Relaxed structures: PbTe

In PbTe, every Te atom was replaced by O or Se. Each began in the structure of PbTe, and the atoms and the lattice relaxed within its symmetry.

PbTe (P63/mmc), relaxed in PBEsol (VASP):
{"group": "P6_3/mmc", "cell": {"a": 4.469, "c": 7.85}, "sites": [["Pb", "2a", 0, 0, 0], ["Te", "2c", "1/3", "2/3", 0.25]]}

PbTe (P63/mmc), relaxed in vdW-DF3-opt2 (Quantum ESPRESSO):
{"group": "P6_3/mmc", "cell": {"a": 4.498, "c": 7.913}, "sites": [["Pb", "2a", 0, 0, 0], ["Te", "2c", "1/3", "2/3", 0.25]]}

PbO (P63/mmc), unstable to distortion according to a learned potential, relaxed in PBEsol (VASP):
{"group": "P6_3/mmc", "cell": {"a": 3.54, "c": 6.433}, "sites": [["O", "2c", "1/3", "2/3", 0.25], ["Pb", "2a", 0, 0, 0]]}

PbO (P63/mmc), unstable to distortion according to a learned potential, relaxed in vdW-DF3-opt2 (Quantum ESPRESSO):
{"group": "P6_3/mmc", "cell": {"a": 3.554, "c": 6.456}, "sites": [["O", "2c", "1/3", "2/3", 0.25], ["Pb", "2a", 0, 0, 0]]}

PbO (P63/mmc), unstable to distortion according to a learned potential, relaxed in r2SCAN (VASP):
{"group": "P6_3/mmc", "cell": {"a": 3.571, "c": 6.47}, "sites": [["O", "2c", "1/3", "2/3", 0.25], ["Pb", "2a", 0, 0, 0]]}

PbSe (P63/mmc), relaxed in PBEsol (VASP):
{"group": "P6_3/mmc", "cell": {"a": 4.213, "c": 7.483}, "sites": [["Pb", "2a", 0, 0, 0], ["Se", "2c", "1/3", "2/3", 0.25]]}

PbSe (P63/mmc), relaxed in LDA (GPAW):
{"group": "P6_3/mmc", "cell": {"a": 4.16, "c": 7.417}, "sites": [["Pb", "2a", 0, 0, 0], ["Se", "2c", "1/3", "2/3", 0.25]]}

PbSe (P63/mmc), relaxed in vdW-DF3-opt2 (Quantum ESPRESSO):
{"group": "P6_3/mmc", "cell": {"a": 4.233, "c": 7.536}, "sites": [["Pb", "2a", 0, 0, 0], ["Se", "2c", "1/3", "2/3", 0.25]]}
